Crystal record: CdSn2ZnO4 (Cmmm)

This crystal was built from Cd3ZnO4 (Cmmm) by replacing 66.7% of the Cd by Mg in an ordered pattern, then replacing Mg by Sn.

VASP relaxed the cell in r2SCAN, with PBE PAW potentials (O, Zn, Cd, Sn_d), a 520 eV cutoff, Gaussian smearing of 0.1 eV. A copy was also relaxed with PBEsol (GPAW) and the machine-learned potential SevenNet-0.

Computing times, on virtual CPUs of a shared Intel Xeon server
Method | k-points | One run
r2SCAN (VASP) | 8×8×13 | not given
PBEsol (GPAW) | 8×8×13 | 3.1 min on 8 CPUs
SevenNet-0 | n/a | under 1 s on 1 CPU
One run is the wall time to compute the 8-atom cell from scratch, at fixed geometry with those k-points, plus any analysis of its bands, orbitals and charges, which differs between methods.

A machine-learned potential finds that this structure, once disturbed, distorts and gains at least 209 meV per atom. The density of states is a broadened average over interpolated bands, and can be 20% or more from the value at the Fermi level itself.

{"space_group": "Cmmm (No. 65)", "abc_angstrom": [7.047, 9.575, 3.438], "angles": [90, 90, 90], "sites": [["O", "4h", 0.2208, 0, 0.5], ["O", "4i", 0, 0.301, 0], ["Zn", "2b", 0, 0.5, 0], ["Cd", "2a", 0, 0, 0], ["Sn", "4f", 0.25, 0.25, 0.5]]}

At 0 K, SevenNet-0 finds it unstable, with imaginary vibration at the zone centre (down to 245i cm⁻¹).

Property | r2SCAN | PBEsol | SevenNet-0
Formation energy (eV/atom) | −0.992 | −0.948 | −0.950
Volume per atom (Å³) | 14.50 | 14.13 | 15.03
Density of states at E_F (states/eV per atom) | 0.06 | 0.10 | n/a

It has no band gap in r2SCAN, and the states at the Fermi level are mainly O p, Sn p and Sn s. Local-orbital LDA in the program SIESTA disagrees on the formation energy, giving −1.317 eV/atom.